Relaxed structures: SrLuAl4Ge4

Biaxial strain was applied to SrLuAl4Ge4 in the (001) plane. Positive strain is tensile. Indices refer to the conventional cell of the ordered crystal (P2/m). On the hexagonal axes of the simpler crystal in which Sr and Lu aren't told apart, (001) is of the type {10-10}. The atoms and the rest of the lattice relaxed, so that the only stress is the imposed one.

SrLuAl4Ge4 (P2/m), +0.8% biaxial strain in the (001) plane, relaxed in PBE (GPAW):
{"group": "P2/m", "cell": {"a": 6.976, "b": 4.298, "c": 7.406, "beta": 90.16}, "sites": [["Al", "2m", 0.3771, 0, 0.3343], ["Al", "2n", 0.3536, 0.5, 0.8283], ["Ge", "2m", 0.2472, 0, 0.6548], ["Ge", "2n", 0.273, 0.5, 0.175], ["Lu", "1f", 0, 0.5, 0.5], ["Sr", "1a", 0, 0, 0]]}

SrLuAl4Ge4 (P2/m), +1.6% biaxial strain in the (001) plane, relaxed in PBE (GPAW):
{"group": "P2/m", "cell": {"a": 7.032, "b": 4.332, "c": 7.365, "beta": 90.37}, "sites": [["Al", "2m", 0.3786, 0, 0.3328], ["Al", "2n", 0.3537, 0.5, 0.8276], ["Ge", "2m", 0.2477, 0, 0.6541], ["Ge", "2n", 0.2739, 0.5, 0.1751], ["Lu", "1f", 0, 0.5, 0.5], ["Sr", "1a", 0, 0, 0]]}

SrLuAl4Ge4 (P2/m), +2.4% biaxial strain in the (001) plane, relaxed in PBE (GPAW):
{"group": "P2/m", "cell": {"a": 7.087, "b": 4.366, "c": 7.322, "beta": 90.58}, "sites": [["Al", "2m", 0.3801, 0, 0.3313], ["Al", "2n", 0.3539, 0.5, 0.8269], ["Ge", "2m", 0.2481, 0, 0.6535], ["Ge", "2n", 0.2748, 0.5, 0.1753], ["Lu", "1f", 0, 0.5, 0.5], ["Sr", "1a", 0, 0, 0]]}

SrLuAl4Ge4 (P2/m), +2.4% biaxial strain in the (001) plane, other dimensions held, relaxed in PBE (GPAW):
{"group": "P2/m", "cell": {"a": 7.087, "b": 4.366, "c": 7.448, "beta": 90.05}, "sites": [["Al", "2m", 0.3784, 0, 0.6671], ["Al", "2n", 0.3535, 0.5, 0.1731], ["Ge", "2m", 0.2485, 0, 0.3463], ["Ge", "2n", 0.2754, 0.5, 0.8248], ["Lu", "1f", 0, 0.5, 0.5], ["Sr", "1a", 0, 0, 0]]}
